Relaxed structures: DyNbO4

Films of DyNbO4 were cut with (010) or (110) faces. Each has the bulk's composition, and bare surfaces. The in-plane lattice was held at the bulk's, and all atoms relaxed.

The (010) surface of DyNbO4 (C2/c), 10.9 Å film, spin-polarized, relaxed in PBEsol:
24
Lattice="5.2909 -0.0003 0 -0.4306 5.0398 0 0 0 23.2438" pbc="T T F"
O 3.835 0.347 6.577
O 1.241 2.173 6.577
Nb 2.538 1.26 7.493
Dy -0.323 3.78 7.542
O 3.379 2.651 8.459
O 1.266 4.908 8.459
O 4.361 0.08 9.301
O 0.715 2.439 9.301
Dy 2.322 3.78 10.205
Nb -0.108 1.26 10.472
O 1.271 0.184 11.275
O 3.804 2.335 11.275
O 1.056 2.704 11.968
O 3.589 4.855 11.968
Nb -0.323 3.78 12.772
Dy 2.538 1.26 13.038
O 4.145 2.6 13.943
O 0.5 4.959 13.943
O 3.594 0.131 14.785
O 1.481 2.389 14.785
Dy -0.108 1.26 15.702
Nb 2.322 3.78 15.751
O 3.619 2.867 16.667
O 1.026 4.693 16.667
